Computed properties of Hf2Sn2PtTe10 (P3m1)

This crystal was built from Hf2Sn2PtSe10 (P3m1; itself made from SnSe2 by substitution) by replacing Se by Te.

Structure relaxed by rev-vdW-DF2 in the program Quantum ESPRESSO. Also run on that structure: SCAN (GPAW). Relaxed separately: LDA (VASP).

Computing times, on virtual CPUs of a shared server
Method | k-points | One run
rev-vdW-DF2 (Quantum ESPRESSO) | 9×9×1 | 6.3 min on 8 CPUs
LDA (VASP) | 9×9×1 | not given
SCAN (GPAW) | 9×9×1 | not given
HSE06 (VASP) | 5×5×1 | not given
One run is the wall time to compute the 15-atom cell from scratch, at fixed geometry with those k-points, plus any analysis of its bands, orbitals and charges, which differs between methods.

The density of states is a broadened average over interpolated bands, and can be 20% or more from the value at the Fermi level itself.

Formation energy (eV/atom): rev-vdW-DF2 gives −0.424, LDA gives −0.433
Volume per atom (Å³): rev-vdW-DF2 gives 30.21, LDA gives 28.22
Density of states within 0.4 eV of E_F (states/eV per atom): rev-vdW-DF2 gives 0.40, SCAN gives 0.34, LDA gives 0.40

It has no band gap in rev-vdW-DF2, and the states at the Fermi level are mainly Te p.

Trigonal, P3m1 (No. 156), with a = 4.060 Å, c = 31.742 Å
Te 1c (2/3, 1/3, 0.1515), 1b (1/3, 2/3, 0.0522), 1c (2/3, 1/3, 0.3594), 1b (1/3, 2/3, 0.2600), 1c (2/3, 1/3, 0.5534), 1b (1/3, 2/3, 0.4742), 1c (2/3, 1/3, 0.7315), 1b (1/3, 2/3, 0.6400), 1c (2/3, 1/3, 0.9384), 1b (1/3, 2/3, 0.8399)
Sn 1a (0, 0, 0.9953), 1a (0, 0, 0.4154)
Hf 1a (0, 0, 0.2057), 1a (0, 0, 0.7861)
Pt 1a (0, 0, 0.5970)